Relaxed structures: NbP

One point defect at a time was put into NbP: P-on-Nb antisite; Nb interstitial; Li interstitial. The perfect cell has 36 atoms. Its lattice was held, and the atoms relaxed.

A neutral P-on-Nb antisite in NbP (I41md), 36-atom cell, relaxed in PBEsol:
{"group": "Imm2", "cell": {"a": 9.961, "b": 9.961, "c": 11.291}, "sites": [["Nb", "2b", 0, 0.5, 0.0802], ["Nb", "4c", 0.1652, 0.5, 0.3311], ["Nb", "4c", 0.1664, 0, 0.5805], ["Nb", "4d", 0, 0.166, 0.0814], ["Nb", "4d", 0, 0.3386, 0.8304], ["Nb", "8e", 0.1655, 0.1671, 0.3313], ["Nb", "8e", 0.1659, 0.3315, 0.5817], ["P", "2a", 0, 0, 0.4132], ["P", "2a", 0, 0, 0.8976], ["P", "2b", 0, 0.5, 0.6612], ["P", "4c", 0.1681, 0, 0.1652], ["P", "4c", 0.1685, 0.5, 0.9141], ["P", "4d", 0, 0.1663, 0.6708], ["P", "4d", 0, 0.3335, 0.4138], ["P", "8e", 0.1673, 0.3354, 0.1633], ["P", "8e", 0.1675, 0.1708, 0.9138]]}
